Relaxed structures: Mg2SiTe4

In Mg2SiTe4, every Mg atom was replaced by Ca or Hg. Each began in the structure of Mg2SiTe4, and the atoms and the lattice relaxed within its symmetry.

Mg2SiTe4 (I-42m), relaxed in LDA (CP2K):
{"group": "I-42m", "cell": {"a": 6.465, "c": 10.898}, "sites": [["Mg", "4d", 0, 0.5, 0.25], ["Si", "2a", 0, 0, 0], ["Te", "8i", 0.2456, 0.2456, 0.8963]]}

Ca2SiTe4 (I-42m), relaxed in PBEsol (VASP):
{"group": "I-42m", "cell": {"a": 7.59, "c": 9.465}, "sites": [["Ca", "4d", 0, 0.5, 0.25], ["Si", "2a", 0, 0, 0], ["Te", "8i", 0.2174, 0.2174, 0.8981]]}

Ca2SiTe4 (I-42m), relaxed in LDA (CP2K):
{"group": "I-42m", "cell": {"a": 7.443, "c": 9.204}, "sites": [["Ca", "4d", 0, 0.5, 0.25], ["Si", "2a", 0, 0, 0], ["Te", "8i", 0.2256, 0.2256, 0.9072]]}

Hg2SiTe4 (I-42m), relaxed in LDA (CP2K):
{"group": "I-42m", "cell": {"a": 6.347, "c": 11.253}, "sites": [["Hg", "4d", 0, 0.5, 0.25], ["Si", "2a", 0, 0, 0], ["Te", "8i", 0.2491, 0.2491, 0.3995]]}
